BeHg2Cd2S5 (Imm2)

This crystal was modelled from MgHg2Zn2Te5 (Imm2; itself made from MgHg4Te5 by substitution) by replacing Te by S, then replacing Zn by Cd, then replacing Mg by Be.

How was it computed?
Structure relaxed by HSE06 in our DFT code. Relaxed separately: r2SCAN (our DFT code) and the machine-learned potential PET-OMAD-S.

Computing times, on virtual CPUs of a shared AMD EPYC server
Method | k-points | One run
HSE06 (our DFT code) | 4×4×4 | 99 s on 2 CPUs
r2SCAN (our DFT code) | 6×6×6 | 1.7 min on 1 CPU
r2SCAN-L (VASP) | 6×6×6 | not given
LAK (VASP) | 6×6×6 | not given
DD-PBE0 (VASP) | 3×3×3 | not given
PET-OMAD-S | n/a | under 1 s on 1 CPU
One run is the wall time to compute the 10-atom cell from scratch, at fixed geometry with those k-points, plus any analysis of its bands, orbitals and charges, which differs between methods. One run of DD-PBE0 (VASP) leaves out the run for its permittivity. Semilocal runs correct the energies, forces and stresses of HSE06 (our DFT code) for a coarse k-mesh, and a single run's time leaves them out.

Spin-orbit coupling is left out of the properties listed below, though the crystal holds Hg. The formation energy's elemental references include the S8 molecule. The HSE06 k-mesh is coarse, which can put its gap about 0.05 eV off.

Where are the atoms?
The crystal is orthorhombic (Imm2). Its primitive cell in extended XYZ format, in Å:
10
Lattice="0 -3.959 0 -3.9634 0 0 1.9817 -1.9795 -14.6949" pbc="T T T"
Be 0 -3.959 -14.68
Cd 0 -3.959 -8.943
Cd -1.982 -1.979 -12.079
S -1.982 -3.959 -7.38
S 0 -1.979 -10.513
S -1.982 -3.959 -13.66
S -1.982 -3.959 -0.997
S 0 -1.979 -4.193
Hg 0 -3.959 -2.595
Hg -1.982 -1.979 -5.783

What does the calculation predict?
Property | Method and value
Band gap (eV) | HSE06 gives 1.44, r2SCAN gives 0.85
Formation energy (eV/atom) | HSE06 gives −0.582, r2SCAN gives −0.602, PET-OMAD-S gives −0.493
Volume per atom (Å³) | HSE06 gives 23.06, r2SCAN gives 23.08, PET-OMAD-S gives 22.47
Bulk modulus (GPa) | PET-OMAD-S gives 64
Harmonic-mean electron mass (m_e) | r2SCAN gives 0.139
Harmonic-mean hole mass (m_e) | r2SCAN gives 0.31

In HSE06 the gap is direct. PBEsol in our DFT code disagrees on the band gap, giving 0.46 eV.

What is known of its stability?
At 0 K, HSE06 finds no imaginary vibration at the zone centre.